Relaxed structures: Li4NbO4

A uniaxial stress strained Li4NbO4 along [100]. Positive strain is tensile. Indices refer to the conventional cell of the ordered crystal (I4/m). The atoms and the rest of the lattice relaxed, so that the only stress is the imposed one.

Li4NbO4 (I4/m), unstable to distortion according to a learned potential, relaxed in PBE (Quantum ESPRESSO):
{"group": "I4/m", "cell": {"a": 7.705, "c": 3.293}, "sites": [["Li", "8h", 0.1577, 0.3339, 0], ["Nb", "2a", 0, 0, 0], ["O", "8h", 0.0789, 0.7594, 0]]}

Li4NbO4 (I4/m), +0.5% uniaxial strain along [100], relaxed in PBE (Quantum ESPRESSO):
{"group": "C2/m", "cell": {"a": 10.905, "b": 3.292, "c": 7.686, "beta": 134.77}, "sites": [["Li", "4i", 0.1578, 0, 0.492], ["Li", "4i", 0.1667, 0.5, 0.8243], ["Nb", "2a", 0, 0, 0], ["O", "4i", 0.0787, 0, 0.8375], ["O", "4i", 0.2394, 0, 0.3184]]}

Li4NbO4 (I4/m), +1% uniaxial strain along [100], relaxed in PBE (Quantum ESPRESSO):
{"group": "C2/m", "cell": {"a": 10.917, "b": 3.288, "c": 7.669, "beta": 134.54}, "sites": [["Li", "4i", 0.1578, 0, 0.4921], ["Li", "4i", 0.1674, 0.5, 0.8247], ["Nb", "2a", 0, 0, 0], ["O", "4i", 0.0786, 0, 0.8367], ["O", "4i", 0.2382, 0, 0.3173]]}

Li4NbO4 (I4/m), +1.5% uniaxial strain along [100], relaxed in PBE (Quantum ESPRESSO):
{"group": "C2/m", "cell": {"a": 10.927, "b": 3.284, "c": 7.652, "beta": 134.31}, "sites": [["Li", "4i", 0.1579, 0, 0.4924], ["Li", "4i", 0.168, 0.5, 0.8251], ["Nb", "2a", 0, 0, 0], ["O", "4i", 0.0784, 0, 0.8359], ["O", "4i", 0.2371, 0, 0.3162]]}

Li4NbO4 (I4/m), +1.5% uniaxial strain along [100], other dimensions held, relaxed in PBE (Quantum ESPRESSO):
{"group": "C2/m", "cell": {"a": 10.977, "b": 3.295, "c": 7.704, "beta": 134.57}, "sites": [["Li", "4i", 0.158, 0, 0.4916], ["Li", "4i", 0.168, 0.5, 0.8253], ["Nb", "2a", 0, 0, 0], ["O", "4i", 0.0784, 0, 0.8375], ["O", "4i", 0.2373, 0, 0.3164]]}
